Relaxed structures: Zn8S7Se

The amount of Li in Zn8S7Se was varied, by putting it in place of one Zn atom (site 4 of 8) in cells of 48 and 16 atoms. In each cell the atoms and the lattice relaxed.

Zn8S7Se (P3m1), relaxed in PBE (VASP):
{"group": "P3m1", "cell": {"a": 3.877, "c": 25.359}, "sites": [["S", "1a", 0, 0, 0.4701], ["S", "1a", 0, 0, 0.8411], ["S", "1b", "1/3", "2/3", 0.223], ["S", "1b", "1/3", "2/3", 0.5937], ["S", "1c", "2/3", "1/3", 0.3465], ["S", "1c", "2/3", "1/3", 0.7172], ["S", "1c", "2/3", "1/3", 0.9651], ["Se", "1a", 0, 0, 0.0932], ["Zn", "1a", 0, 0, 0.377], ["Zn", "1a", 0, 0, 0.7479], ["Zn", "1a", 0, 0, 0.9954], ["Zn", "1b", "1/3", "2/3", 0.1303], ["Zn", "1b", "1/3", "2/3", 0.5006], ["Zn", "1c", "2/3", "1/3", 0.2534], ["Zn", "1c", "2/3", "1/3", 0.6241], ["Zn", "1c", "2/3", "1/3", 0.8718]]}

Li substituting for Zn (site 4 of 8) in Zn8S7Se (P3m1), 4.17% Li, relaxed in PBE (VASP):
{"group": "P31m", "cell": {"a": 6.702, "c": 25.438}, "sites": [["Li", "1a", 0, 0, 0.1285], ["S", "1a", 0, 0, 0.0338], ["S", "1a", 0, 0, 0.2823], ["S", "1a", 0, 0, 0.6531], ["S", "2b", "1/3", "2/3", 0.0357], ["S", "2b", "1/3", "2/3", 0.2837], ["S", "2b", "1/3", "2/3", 0.6532], ["S", "3c", 0, 0.3336, 0.5298], ["S", "3c", 0, 0.3395, 0.1597], ["S", "3c", 0, 0.6669, 0.7765], ["S", "3c", 0, 0.6673, 0.4065], ["Se", "3c", 0, 0.3345, 0.9071], ["Zn", "1a", 0, 0, 0.3745], ["Zn", "1a", 0, 0, 0.7455], ["Zn", "2b", "1/3", "2/3", 0.1307], ["Zn", "2b", "1/3", "2/3", 0.3758], ["Zn", "2b", "1/3", "2/3", 0.7456], ["Zn", "3c", 0, 0.3304, 0.007], ["Zn", "3c", 0, 0.3335, 0.6222], ["Zn", "3c", 0, 0.336, 0.2509], ["Zn", "3c", 0, 0.6671, 0.4988], ["Zn", "3c", 0, 0.6675, 0.8687]]}

Li substituting for Zn (site 4 of 8) in Zn8S7Se (P3m1), 12.5% Li, spin-polarized, relaxed in PBE (VASP):
16
Lattice="1.9248 3.3338 0 -3.8495 0 0 0 0 25.8692" pbc="T T T"
Se 0 0 2.483
Zn -1.925 1.111 3.493
S -1.925 1.111 5.832
Zn 0 2.223 6.634
S 0 2.223 8.981
Zn 0 0 9.783
S 0 0 12.128
Zn -1.925 1.111 12.931
S -1.925 1.111 15.275
Zn 0 2.223 16.085
S 0 2.223 18.42
Zn 0 0 19.288
S 0 0 21.56
Li 0 2.223 22.625
S 0 2.223 25.074
Zn 0 0 25.775
